Crystal record: Pb2ZrVS6 (P-3m1)

This crystal was modelled from Sr2ZrTiS6 (P-3m1; itself made from BaTiS3 by substitution) by replacing Ti by V, then replacing Sr by Pb.

PBE: plane-wave DFT (GPAW), gave the structure
SevenNet-l3i5: machine-learned potential, relaxed for itself

Computing times, on virtual CPUs of a shared server
Method | k-points | One run
PBE (GPAW) | 6×6×6 | 3.6 min on 8 CPUs
SevenNet-l3i5 | n/a | under 1 s on 1 CPU
One run is the wall time to compute the 10-atom cell from scratch, at fixed geometry with those k-points, plus any analysis of its bands, orbitals and charges, which differs between methods.

A machine-learned potential finds that this structure, once disturbed, distorts and gains at least 68 meV per atom. The density of states is a broadened average over interpolated bands, and can be 20% or more from the value at the Fermi level itself. The formation energy's elemental references include the S8 molecule. The spins were started parallel, and another order may lie lower.

The crystal is trigonal (P-3m1). Its primitive cell in fractional coordinates:
a, b, c = 6.873, 6.873, 6.003 Å; α, β, γ = 90°, 90°, 120°
S 0.8354 0.1646 0.7705
S 0.6707 0.8354 0.2295
S 0.1646 0.3293 0.2295
S 0.8354 0.6707 0.7705
S 0.1646 0.8354 0.2295
S 0.3293 0.1646 0.7705
V 0 0 0
Pb 0.3333 0.6667 0.8973
Pb 0.6667 0.3333 0.1027
Zr 0 0 0.5

Property | Method and value
Formation energy (eV/atom) | PBE gives −0.779, SevenNet-l3i5 gives −0.788
Spin moment per atom (μB) | PBE gives 0.07
Volume per atom (Å³) | PBE gives 24.56, SevenNet-l3i5 gives 24.30
Density of states at E_F (states/eV per atom) | PBE gives 0.32

It has no band gap in PBE, and the states at the Fermi level are mainly V d and S p.

At 0 K, SevenNet-l3i5 finds it unstable, with imaginary vibration at the zone centre (down to 101i cm⁻¹).